Computed properties of K2VBr3F (Immm)

This crystal was built from K2VCl3F (Immm) by replacing Cl by Br.

How was it computed?
Structure relaxed by HSE06 in our DFT code. Also run on that structure: MS1 (VASP). Relaxed separately: r2SCAN (our DFT code) and the machine-learned potential PET-OMat-S.

Computing times, on virtual CPUs of a shared AMD EPYC server
Method | k-points | One run
HSE06 (our DFT code) | 4×4×4 | 65 s on 2 CPUs
r2SCAN (our DFT code) | 8×8×8 | 2.6 min on 1 CPU
MS1 (VASP) | 8×8×8 | not given
r2SCAN+D3(BJ)-ATM (our DFT code) | 8×8×8 | 78 s on 1 CPU
PET-OMat-S | n/a | under 1 s on 1 CPU
PBEsol+DMFT (w2dynamics) | 8×8×8 | not given
One run is the wall time to compute the 7-atom cell from scratch, at fixed geometry with those k-points, plus any analysis of its bands, orbitals and charges, which differs between methods. Semilocal runs correct the energies, forces and stresses of HSE06 (our DFT code) for a coarse k-mesh, and a single run's time leaves them out. DMFT's k-points and times are for primitive cells, which can have fewer atoms, and one run covers its bands and all the iterations of its loop.

The formation energy's elemental references include the Br2 molecule. MS1 is a meta-GGA “made simple”, with one fitted parameter. MS1 typically makes a semiconductor's gap 0.6 eV too narrow. The HSE06 k-mesh is coarse, which can put its gap about 0.05 eV off. Bulk K2VBr3F was computed with parallel spins. At its relaxed geometry under PBEsol, the lower of two antiparallel starts ends about 40 meV per magnetic atom lower, so the moment, gap and stability given are not the ground state's.

Where are the atoms?
The crystal is orthorhombic (Immm). Its primitive cell in POSCAR format:
K2VBr3F
1.0
-4.168 0 0
0 5.3357 0
2.084 -2.6679 -8.5658
F Br K V
1 3 2 1
Direct
0.5 0 0
0 0.5 0
0.8422 0.8422 0.6844
0.1578 0.1578 0.3156
0.6473 0.6473 0.2945
0.3527 0.3527 0.7055
0 0 0

What does the calculation predict?
Band gap (eV): HSE06 gives 2.99, r2SCAN gives 1.14, MS1 gives 1.42
Formation energy (eV/atom): HSE06 gives −2.087, r2SCAN gives −2.094
Spin moment per atom (μB): HSE06 gives 0.43, r2SCAN gives 0.43, MS1 gives 0.43
Volume per atom (Å³): HSE06 gives 27.21, r2SCAN gives 26.66, PET-OMat-S gives 28.19
Bulk modulus (GPa): PET-OMat-S gives 24
Shear modulus (GPa): PET-OMat-S gives 12

Local-orbital LDA in the program CP2K disagrees on the band gap, giving 0.00 eV. PBEsol in our DFT code disagrees on the band gap, giving 0.00 eV. Dynamical mean-field theory (PBEsol+DMFT in w2dynamics; U = 5.8 eV and J = 0.64 eV on V d; a static U of 3 eV on Br p and 12 eV on F p) describes the paramagnet at 600 K. Such results depend on U and J, and a gap is typically 0.6 eV off. The paramagnet is an insulator, whose states are 89% V d just below the gap and 84% just above. It has a gap of about 3.0 eV and unscreened d moments of up to 3.0 μB.

What is known of its stability?
At 0 K, HSE06 finds no imaginary vibration at the zone centre.